Orthorhombic Ag8Au2Sn2Bi3Sb from first principles

Ag8Au2Sn2Bi3Sb was built from Ag4InSnSb2 (P-4m2; itself made from Ag3In by substitution) by replacing In by Au, then replacing 75% of the Sb by Bi in an ordered pattern.

Structure relaxed by r2SCAN in the program VASP. Relaxed separately: PBEsol (VASP) and the machine-learned potential PET-MAD-S 1.6.

Computing times, on virtual CPUs of a shared Intel Xeon server
Method | k-points | One run
r2SCAN (VASP) | 6×6×6 | 2.9 min on 16 CPUs
PBEsol (VASP) | 6×6×6 | 3.5 min on 8 CPUs
rMS-RPBEl (VASP) | 6×6×6 | 4.5 min on 8 CPUs
PET-MAD-S 1.6 | n/a | under 1 s on 1 CPU
One run is the wall time to compute the 16-atom cell from scratch, at fixed geometry with those k-points, plus any analysis of its bands, orbitals and charges, which differs between methods.

A machine-learned potential finds that this structure, once disturbed, distorts and gains at least 14 meV per atom. The density of states is a broadened average over interpolated bands, and can be 20% or more from the value at the Fermi level itself. The k-mesh alone can make changes of about 3% in the density of states, so its trend here is hardly resolved.

The crystal is orthorhombic (Fmm2). Its primitive cell in extended XYZ format, in Å:
16
Lattice="-4.3174 4.3844 0 -4.3174 -4.3844 0 4.3174 0 9.0976" pbc="T T T"
Ag -4.317 -2.192 2.228
Ag -4.317 2.192 2.228
Ag -2.159 -2.198 0.042
Ag -2.159 2.198 0.042
Ag -2.159 -2.11 4.522
Ag -2.159 2.11 4.522
Ag 2.159 0 7.142
Ag -2.159 0 6.719
Au -8.584 0 0.017
Au -4.368 0 0.017
Sn 0.139 0 4.51
Sn -4.457 0 4.51
Sb -6.476 0 1.946
Bi -2.159 0 2.152
Bi 0 2.192 6.994
Bi 0 -2.192 6.994

At 0 K, PET-MAD-S 1.6 finds almost no stiffness against one strain. In r2SCAN it is unstable against its elements.

Property | Method and value
Formation energy (eV/atom) | r2SCAN gives 0.127, PBEsol gives 0.061, PET-MAD-S 1.6 gives 0.120
Volume per atom (Å³) | r2SCAN gives 21.53, PBEsol gives 20.66, PET-MAD-S 1.6 gives 21.57
Density of states within 0.4 eV of E_F (states/eV per atom) | r2SCAN gives 0.34, PBEsol gives 0.35

It has no band gap in r2SCAN.